Computed properties of ZrPt2Ga (P63/mmc)

ZrPt2Ga was derived from TiPt2Ga (P63/mmc) by replacing Ti by Zr.

How was it computed?
r2SCAN: meta-GGA DFT (our DFT code), gave the structure
HSE06: hybrid DFT (our DFT code), relaxed for itself
PBEsol: plane-wave DFT (our DFT code), relaxed for itself
SevenNet-l3i5: machine-learned potential, relaxed for itself

Computing times, on virtual CPUs of a shared AMD EPYC server
Method | k-points | One run
r2SCAN (our DFT code) | 10×10×5 | 46 s on 1 CPU
PBEsol (our DFT code) | 10×10×5 | 28 s on 1 CPU
mBEEF (VASP) | 10×10×5 | not given
r2SCAN (our DFT code, second run) | 10×10×5 | 30 s on 1 CPU
HSE06 (our DFT code) | 8×8×4 | 42 s on 6 CPUs
SevenNet-l3i5 | n/a | under 1 s on 1 CPU
One run is the wall time to compute the 8-atom cell from scratch, at fixed geometry with those k-points, plus any analysis of its bands, orbitals and charges, which differs between methods.

HSE06 tends to make a metal's bands too wide and its moments too large, so a GGA is often nearer to measurement. The density of states is a broadened average over interpolated bands, and can be 20% or more from the value at the Fermi level itself.

What does the calculation predict?
Property | r2SCAN | HSE06 | PBEsol | SevenNet-l3i5
Formation energy (eV/atom) | −1.095 | −1.197 | −1.017 | −0.964
Volume per atom (Å³) | 17.22 | 17.14 | 16.93 | 17.55
Bulk modulus (GPa) | 193 | n/a | 196 | 153
Density of states at E_F (states/eV per atom) | 0.46 | 0.37 | 0.49 | n/a
Shear modulus (GPa) | 69 | n/a | 69 | 29
Debye temperature from elasticity (K) | 294 | n/a | 295 | 194
Highest phonon at Γ (cm⁻¹) | n/a | 223 | 223 | 183

It has no band gap in r2SCAN, and the states at the Fermi level are mainly Zr d, Ga p and Pt d. It has none in HSE06 either.

What is known of its stability?
At 0 K, PBEsol finds no imaginary vibration at the zone centre.

Where are the atoms?
data_ZrPt2Ga
_symmetry_space_group_name_H-M 'P63/mmc'
_symmetry_Int_Tables_number 194
_cell_length_a 4.288
_cell_length_b 4.288
_cell_length_c 8.648
_cell_angle_alpha 90
_cell_angle_beta 90
_cell_angle_gamma 120
loop_
_atom_site_label
_atom_site_fract_x
_atom_site_fract_y
_atom_site_fract_z
Zr1 0.3333 0.6667 0.25
Ga1 0 0 0
Pt1 0.6667 0.3333 0.0879